Relaxed structures: Si9Ge3N16

One point defect at a time was put into Si9Ge3N16: Ge-on-Si antisite (site 4 of 9); Si vacancy (site 7 of 9). The perfect cell has 28 atoms. Its lattice was held, and the atoms relaxed.

Si9Ge3N16 (P1), relaxed in PBEsol (Quantum ESPRESSO):
28
Lattice="-0.0024 -0.018 5.7073 7.8784 -0.0032 -0.0033 3.9364 6.8456 -0.0232" pbc="T T T"
N 7.868 4.469 0.792
Si 9.255 3.475 1.105
Si 6.271 3.881 1.112
Ge 8.119 6.263 1.079
N 6.576 2.181 1.311
N 6.355 6.792 1.305
N 10.482 4.681 1.366
N 9.131 2.642 2.638
N 5.666 4.467 2.665
N 8.954 6.559 2.704
Ge 7.563 1.688 2.781
Si 10.448 5.664 2.794
Si 5.596 6.216 2.771
N 3.94 6.727 2.787
N 3.95 2.284 3.662
Si 4.163 0.583 3.964
Si 2.358 2.92 3.958
Si 5.31 3.336 3.962
N 2.495 0.043 4.177
N 6.589 2.191 4.228
N 2.662 4.62 4.153
N 5.017 0.315 5.462
N 1.75 2.346 5.515
N 5.165 4.154 5.505
N 7.882 0.093 5.637
Si 1.661 0.602 5.629
Si 6.524 1.169 5.621
Ge 3.615 5.132 5.64

A neutral Ge-on-Si antisite (site 4 of 9) in Si9Ge3N16 (P1), 28-atom cell, relaxed in PBEsol (Quantum ESPRESSO):
28
Lattice="-0.0024 -0.018 5.7073 7.8784 -0.0032 -0.0033 3.9364 6.8456 -0.0232" pbc="T T T"
N 7.862 4.472 0.785
Si 9.248 3.482 1.102
Si 6.272 3.862 1.086
Ge 8.129 6.265 1.062
N 2.471 0.01 1.309
N 6.579 2.174 1.294
N 10.476 4.685 1.364
N 9.129 2.641 2.634
N 5.658 4.386 2.64
N 8.928 6.544 2.704
Ge 7.546 1.714 2.779
Si 10.417 5.662 2.798
Ge 5.592 6.213 2.793
N 11.738 6.758 2.79
N 3.943 2.275 3.675
Si 4.182 0.583 3.976
Si 2.354 2.92 3.958
Si 5.3 3.317 3.965
N 2.665 4.617 4.15
N 6.588 2.193 4.236
N 2.543 0.05 4.254
N 5.058 0.293 5.453
N 1.73 2.365 5.508
N 5.163 4.16 5.491
N 7.906 0.087 5.642
Si 1.671 0.628 5.644
Si 6.548 1.156 5.615
Ge 3.613 5.132 5.639

A neutral Si vacancy (site 7 of 9) in Si9Ge3N16 (P1), 28-atom cell, spin-polarized, relaxed in PBEsol (Quantum ESPRESSO):
27
Lattice="-0.0024 -0.018 5.7073 7.8784 -0.0032 -0.0033 3.9364 6.8456 -0.0232" pbc="T T T"
N 7.898 4.461 0.793
Si 9.279 3.466 1.126
Si 6.31 3.852 1.084
Ge 8.118 6.252 1.122
N 6.576 2.169 1.305
N 2.461 0.068 1.362
N 10.515 4.658 1.359
N 5.712 4.611 2.5
N 9.069 2.68 2.674
N 8.981 6.492 2.727
Ge 7.464 1.752 2.845
Si 10.494 5.635 2.788
Si 5.594 6.292 2.769
N 3.932 6.772 2.792
N 3.79 2.108 3.492
Si 4.233 0.544 3.984
Si 2.353 2.925 3.96
N 2.518 0.013 4.207
N 6.406 2.107 4.235
N 2.69 4.603 4.154
N 5.013 0.261 5.503
N 1.745 2.352 5.52
N 5.266 4.296 5.546
Si 1.664 0.613 5.632
Si 6.491 1.152 5.633
Ge 3.662 5.097 5.622
N 7.885 0.083 5.656
